Relaxed structures: MgHfZrPd

Films of MgHfZrPd with (110) faces were cut to different thicknesses. Each has the bulk's composition, and bare surfaces. The in-plane lattice was held at the bulk's, and all atoms relaxed.

The (110) surface of MgHfZrPd (P4mm), 6.9 Å film, relaxed in r2SCAN:
12
Lattice="7.4418 0 0 0 4.6262 0 0 0 17.5961" pbc="T T F"
Mg 7.406 2.313 6.394
Pd 1.59 0 6.579
Hf 3.107 2.313 6.603
Zr 5.264 0 6.68
Mg 0.035 0 8.798
Hf 3.167 0 8.798
Pd 1.552 2.313 8.798
Zr 5.302 2.313 8.798
Zr 5.264 0 10.916
Pd 1.59 0 11.017
Hf 3.107 2.313 10.993
Mg 7.406 2.313 11.203

The (110) surface of MgHfZrPd (P4mm), 6.9 Å film, relaxed in PBEsol:
12
Lattice="7.3623 0 0 0 4.5961 0 0 0 17.5961" pbc="T T F"
Mg 7.317 2.298 6.35
Pd 1.569 0 6.584
Hf 3.076 2.298 6.619
Zr 5.211 0 6.745
Mg 0.046 0 8.798
Hf 3.13 0 8.798
Pd 1.52 2.298 8.798
Zr 5.271 2.298 8.798
Zr 5.211 0 10.852
Pd 1.569 0 11.012
Hf 3.076 2.298 10.977
Mg 7.317 2.298 11.246

The (110) surface of MgHfZrPd (P4mm), 9.2 Å film, relaxed in r2SCAN:
16
Lattice="7.4418 0 0 0 4.6262 0 0 0 19.8941" pbc="T T F"
Mg 7.416 2.313 6.41
Pd 1.629 0 6.585
Zr 5.26 0 6.598
Hf 3.093 2.313 6.59
Zr 5.229 2.313 8.706
Hf 3.195 0 8.797
Mg 7.44 0 8.758
Pd 1.561 2.313 8.805
Pd 1.561 0 11.089
Hf 3.195 2.313 11.097
Mg 7.44 2.313 11.137
Zr 5.229 0 11.188
Hf 3.093 0 13.304
Pd 1.629 2.313 13.309
Zr 5.26 2.313 13.296
Mg 7.416 0 13.484

The (110) surface of MgHfZrPd (P4mm), 9.2 Å film, relaxed in PBEsol:
16
Lattice="7.3623 0 0 0 4.5961 0 0 0 19.8941" pbc="T T F"
Mg 7.33 2.298 6.398
Pd 1.612 0 6.612
Zr 5.197 0 6.624
Hf 3.068 2.298 6.597
Zr 5.173 2.298 8.698
Hf 3.172 0 8.81
Mg 7.347 0 8.776
Pd 1.551 2.298 8.805
Pd 1.551 0 11.089
Hf 3.172 2.298 11.084
Mg 7.347 2.298 11.118
Zr 5.173 0 11.196
Hf 3.068 0 13.297
Pd 1.612 2.298 13.282
Zr 5.197 2.298 13.27
Mg 7.33 0 13.496

The (110) surface of MgHfZrPd (P4mm), 11.5 Å film, relaxed in r2SCAN:
20
Lattice="7.4418 0 0 0 4.6262 0 0 0 22.1921" pbc="T T F"
Mg 7.412 2.313 6.393
Pd 1.631 0 6.574
Zr 5.246 0 6.618
Hf 3.104 2.313 6.581
Zr 5.246 2.313 8.734
Mg 0.01 0 8.761
Hf 3.175 0 8.799
Pd 1.567 2.313 8.787
Pd 1.555 0 11.096
Zr 5.217 0 11.096
Hf 3.182 2.313 11.096
Mg 7.441 2.313 11.096
Mg 0.01 0 13.431
Hf 3.175 0 13.393
Pd 1.567 2.313 13.405
Zr 5.246 2.313 13.458
Pd 1.631 0 15.618
Zr 5.246 0 15.575
Hf 3.104 2.313 15.611
Mg 7.412 2.313 15.799

The (110) surface of MgHfZrPd (P4mm), 11.5 Å film, relaxed in PBEsol:
20
Lattice="7.3623 0 0 0 4.5961 0 0 0 22.1921" pbc="T T F"
Mg 7.323 2.298 6.389
Pd 1.619 0 6.604
Hf 3.08 2.298 6.605
Zr 5.178 0 6.661
Zr 5.196 2.298 8.748
Mg 0.001 0 8.782
Hf 3.145 0 8.819
Pd 1.553 2.298 8.798
Pd 1.545 0 11.096
Zr 5.161 0 11.096
Hf 3.156 2.298 11.096
Mg 7.348 2.298 11.096
Mg 0.001 0 13.41
Hf 3.145 0 13.373
Pd 1.553 2.298 13.395
Zr 5.196 2.298 13.445
Zr 5.178 0 15.531
Pd 1.619 0 15.588
Hf 3.08 2.298 15.587
Mg 7.323 2.298 15.803

The (110) surface of MgHfZrPd (P4mm), 13.8 Å film, relaxed in r2SCAN:
24
Lattice="7.4418 0 0 0 4.6262 0 0 0 24.4902" pbc="T T F"
Mg 7.419 2.313 6.395
Pd 1.627 0 6.565
Zr 5.262 0 6.611
Hf 3.108 2.313 6.56
Zr 5.232 2.313 8.723
Mg 0.013 0 8.76
Hf 3.173 0 8.783
Pd 1.568 2.313 8.772
Pd 1.566 0 11.1
Zr 5.215 0 11.092
Hf 3.171 2.313 11.094
Mg 7.439 2.313 11.104
Hf 3.171 0 13.396
Mg 7.439 0 13.386
Pd 1.566 2.313 13.391
Zr 5.215 2.313 13.399
Pd 1.568 0 15.718
Mg 0.013 2.313 15.73
Hf 3.173 2.313 15.707
Zr 5.232 0 15.767
Hf 3.108 0 17.93
Pd 1.627 2.313 17.925
Zr 5.262 2.313 17.88
Mg 7.419 0 18.096

The (110) surface of MgHfZrPd (P4mm), 13.8 Å film, relaxed in PBEsol:
24
Lattice="7.3623 0 0 0 4.5961 0 0 0 24.4902" pbc="T T F"
Mg 7.331 2.298 6.396
Pd 1.613 0 6.606
Hf 3.085 2.298 6.589
Zr 5.199 0 6.662
Zr 5.181 2.298 8.742
Mg 0.005 0 8.792
Hf 3.146 0 8.812
Pd 1.555 2.298 8.788
Pd 1.556 0 11.113
Zr 5.155 0 11.1
Hf 3.142 2.298 11.098
Mg 7.345 2.298 11.108
Hf 3.142 0 13.392
Mg 7.345 0 13.382
Pd 1.556 2.298 13.377
Zr 5.155 2.298 13.39
Pd 1.555 0 15.702
Zr 5.181 0 15.748
Mg 0.005 2.298 15.698
Hf 3.146 2.298 15.678
Zr 5.199 2.298 17.828
Hf 3.085 0 17.901
Pd 1.613 2.298 17.884
Mg 7.331 0 18.094
